Crystal record: Ti3MoRu2 (Cmmm)

This crystal was modelled from Nb3MoRu2 (Cmmm) by replacing Nb by Ti.

r2SCAN: meta-GGA DFT (our DFT code), gave the structure
PBEsol: plane-wave DFT (our DFT code), relaxed for itself

Computing times, on virtual CPUs of a shared Intel Xeon server
Method | k-points | One run
r2SCAN (our DFT code) | 9×9×12 | 2.6 min on 1 CPU
PBEsol (our DFT code) | 9×9×12 | 73 s on 1 CPU
revTPSS (VASP) | 9×9×12 | not given
MS0 (VASP) | 9×9×12 | not given
HSE06 (our DFT code) | 7×7×10 | 82 s on 6 CPUs
One run is the wall time to compute the 6-atom cell from scratch, at fixed geometry with those k-points, plus any analysis of its bands, orbitals and charges, which differs between methods.

The plasma energy is the unscreened one, from the bands' slopes on the Fermi surface, which was sampled on a fine grid of its own, and not on the k-mesh. It is not the plasmon's energy, which is shifted by transitions between bands. Among metals that have been measured, Drude fits to optical data mostly come within 10% of such values for simple and noble metals. They are up to about 40% lower for transition metals and their compounds, and lower still for strongly correlated ones. The mean over directions is a root mean square. The resistivity is only the part that phonons cause in a perfect, ordered crystal, by the Boltzmann equation with harmonic phonons and no thermal expansion. In tests, half of 74 compounds measured 1.1 to 2 times r2SCAN's value, or 1.2 to 2.1 times PBEsol's, in part from their defects. A quarter measured more, carbides often several times as much, and a few about a third less than was computed. The mean over directions is the inverse of the mean conductivity, and is near a polycrystal's value.

data_Ti3MoRu2
_symmetry_space_group_name_H-M 'Cmmm'
_symmetry_Int_Tables_number 65
_cell_length_a 4.383
_cell_length_b 13.21
_cell_length_c 3.067
_cell_angle_alpha 90
_cell_angle_beta 90
_cell_angle_gamma 90
loop_
_atom_site_label
_atom_site_fract_x
_atom_site_fract_y
_atom_site_fract_z
Ti1 0 0 0
Ti2 0 0.331 0
Mo1 0 0.5 0.5
Ru1 0 0.1679 0.5

At 0 K, r2SCAN finds no imaginary vibration in a supercell of 216 atoms.

Method | Formation energy (eV/atom) | Volume per atom (Å³) | Resistivity from phonons at 300 K (mean over directions), in μΩ cm | Drude plasma energy (mean over directions), in eV
r2SCAN | −0.578 | 14.80 | 15.8 | 5.96
PBEsol | −0.531 | 14.48 | 13.6 | 6.08

It has no band gap in r2SCAN, and the states at the Fermi level are mainly Ti d and Mo d. It has none in HSE06 either.